Relaxed structures: MgBi4O8

One point defect at a time was put into MgBi4O8: Bi vacancy (site 1 of 3); Bi vacancy (site 2 of 3). The perfect cell has 26 atoms. Its lattice was held, and the atoms relaxed.

MgBi4O8 (P-1), relaxed in LDA (SIESTA):
{"group": "P-1", "cell": {"a": 6.189, "b": 6.237, "c": 6.309, "alpha": 110.7, "beta": 106.01, "gamma": 109.8}, "sites": [["Bi", "1a", 0, 0, 0], ["Bi", "1e", 0.5, 0.5, 0], ["Bi", "2i", 0.2882, 0.6963, 0.4666], ["Mg", "1b", 0, 0, 0.5], ["O", "2i", 0.0185, 0.7625, 0.6633], ["O", "2i", 0.0408, 0.2639, 0.8412], ["O", "2i", 0.3941, 0.1305, 0.6406], ["O", "2i", 0.4103, 0.2693, 0.2134]]}

A neutral Bi vacancy (site 1 of 3) in MgBi4O8 (P-1), 26-atom cell, relaxed in r2SCAN (our DFT code):
25
Lattice="3.8457 -2.9173 5.2453 -4.0079 3.1306 5.1743 -4.6712 -6.0795 0.0132" pbc="T T T"
Bi -1.745 -3.892 1.533
O 0.161 -2.017 1.728
O -3.147 -5.539 1.796
Bi -4.34 -1.474 2.594
Bi 1.923 -1.459 2.623
Bi -5.121 -5.227 3.208
O -2.549 1.41 3.718
O -4.143 -3.434 3.84
O -2.397 -1.29 3.935
O -1.242 -4.176 3.987
O -3.697 -6.552 4.336
O -5.155 -0.365 4.471
Mg -1.705 -6.079 5.202
Bi -2.417 -2.933 5.216
Mg -3.129 0.213 5.231
O 0.322 -5.501 5.962
O -1.136 0.686 6.096
O -3.591 -1.69 6.446
O -2.436 -4.576 6.498
O -0.69 -2.433 6.592
O -2.285 -7.277 6.715
Bi 0.288 -0.64 7.225
O -1.686 -0.328 8.637
O -4.994 -3.849 8.705
Bi -3.089 -1.974 8.9

A neutral Bi vacancy (site 1 of 3) in MgBi4O8 (P-1), 26-atom cell, relaxed in PBEsol (our DFT code):
25
Lattice="3.8544 -2.9191 5.2054 -4.0099 3.1679 5.1495 -4.6345 -6.063 -0.0103" pbc="T T T"
Bi -1.733 -3.9 1.538
O 0.124 -2.047 1.744
O -3.123 -5.542 1.776
Bi 1.927 -1.46 2.603
Bi -4.322 -1.448 2.57
Bi -5.16 -5.215 3.286
O -2.621 1.48 3.692
O -4.108 -3.383 3.814
O -1.213 -4.161 3.922
O -2.384 -1.226 3.89
O -3.612 -6.565 4.372
O -5.151 -0.355 4.411
Mg -1.621 -6.084 5.151
Bi -2.395 -2.907 5.172
Mg -3.169 0.27 5.194
O 0.36 -5.459 5.933
O -1.178 0.751 5.973
O -3.577 -1.654 6.423
O -2.406 -4.588 6.454
O -0.682 -2.431 6.531
O -2.169 -7.294 6.653
Bi 0.37 -0.599 7.059
O -4.914 -3.767 8.6
O -1.667 -0.272 8.568
Bi -3.057 -1.914 8.806

A neutral Bi vacancy (site 1 of 3) in MgBi4O8 (P-1), 26-atom cell, relaxed in LDA (SIESTA):
25
Lattice="3.9296 -2.9485 5.1883 -3.9203 3.2152 5.0181 -4.5234 -6.0083 -0.0942" pbc="T T T"
Bi -1.714 -3.835 1.556
O -3.129 -5.549 1.694
O 0.119 -2.141 1.789
Bi -4.222 -1.397 2.462
Bi 1.965 -1.474 2.594
Bi -5.051 -5.233 3.166
O -3.822 -3.388 3.561
O -2.213 -1.111 3.736
O -2.551 1.623 3.66
O -1.062 -4.202 3.891
O -3.453 -6.527 4.322
O -5.018 -0.275 4.318
Mg -1.42 -6.047 5.042
Bi -2.257 -2.871 5.056
Mg -3.094 0.306 5.07
O 0.504 -5.467 5.794
O -1.061 0.786 5.79
O -3.452 -1.54 6.221
O -2.301 -4.631 6.376
O -1.964 -7.364 6.452
O -0.692 -2.354 6.551
Bi 0.537 -0.509 6.946
O -4.633 -3.601 8.323
O -1.385 -0.193 8.418
Bi -2.8 -1.906 8.556

A neutral Bi vacancy (site 2 of 3) in MgBi4O8 (P-1), 26-atom cell, relaxed in r2SCAN (our DFT code):
25
Lattice="3.8457 -2.9173 5.2453 -4.0079 3.1306 5.1743 -4.6712 -6.0795 0.0132" pbc="T T T"
Bi 0 0 0
O -0.372 -1.687 1.081
O -3.12 -5.576 1.425
Bi -1.849 -3.977 1.461
Bi -4.34 -1.474 2.594
Bi -5.251 -5.313 3.643
O -2.542 -1.232 3.727
O -4.2 -3.331 3.816
O -2.73 1.771 3.927
O -1.284 -4.202 4.026
O -5.173 -0.459 4.298
O -3.546 -6.084 4.803
Mg -1.614 -6.049 5.19
Bi -2.417 -2.933 5.216
Mg -3.219 0.182 5.243
O -1.288 0.218 5.63
O 0.34 -5.407 6.135
O -3.549 -1.664 6.406
O -2.103 -7.637 6.506
O -0.634 -2.535 6.617
O -2.291 -4.635 6.706
Bi 0.417 -0.553 6.79
Bi -2.984 -1.889 8.972
O -1.714 -0.29 9.008
O -4.461 -4.179 9.352

A neutral Bi vacancy (site 2 of 3) in MgBi4O8 (P-1), 26-atom cell, relaxed in PBEsol (our DFT code):
25
Lattice="3.8544 -2.9191 5.2054 -4.0099 3.1679 5.1495 -4.6345 -6.063 -0.0103" pbc="T T T"
Bi 0 0 0
O -0.395 -1.714 1.08
O -3.142 -5.553 1.469
Bi -1.821 -3.95 1.463
Bi -4.322 -1.448 2.57
Bi -5.198 -5.297 3.571
O -2.505 -1.177 3.71
O -4.152 -3.317 3.763
O -1.232 -4.193 3.944
O -2.717 1.816 3.896
O -5.152 -0.435 4.284
O -3.513 -6.108 4.731
Mg -1.58 -6.027 5.127
Bi -2.395 -2.907 5.172
Mg -3.21 0.212 5.217
O -1.277 0.294 5.614
O 0.362 -5.379 6.06
O -2.073 -7.631 6.449
O -3.558 -1.622 6.401
O -2.285 -4.638 6.634
O -0.639 -2.497 6.581
Bi 0.408 -0.517 6.774
Bi -2.969 -1.864 8.882
O -1.648 -0.261 8.875
O -4.395 -4.1 9.265

A neutral Bi vacancy (site 2 of 3) in MgBi4O8 (P-1), 26-atom cell, relaxed in LDA (SIESTA):
25
Lattice="3.9296 -2.9485 5.1883 -3.9203 3.2152 5.0181 -4.5234 -6.0083 -0.0942" pbc="T T T"
Bi 0 0 0
O -0.406 -1.765 1.11
O -3.172 -5.521 1.541
Bi -1.754 -3.836 1.534
Bi -4.222 -1.397 2.462
Bi -4.959 -5.325 3.314
O -3.883 -3.337 3.439
O -2.364 -1.042 3.547
O -1.004 -4.283 3.782
O -2.607 1.899 3.766
O -5.002 -0.423 4.233
O -3.336 -6.136 4.602
Mg -1.412 -5.985 5.033
Bi -2.257 -2.871 5.056
Mg -3.102 0.243 5.079
O -1.178 0.395 5.51
O 0.488 -5.318 5.879
O -1.907 -7.641 6.346
O -3.51 -1.459 6.33
O -2.15 -4.699 6.566
O -0.631 -2.405 6.674
Bi 0.445 -0.417 6.798
Bi -2.76 -1.905 8.578
O -1.342 -0.221 8.571
O -4.108 -3.977 9.002
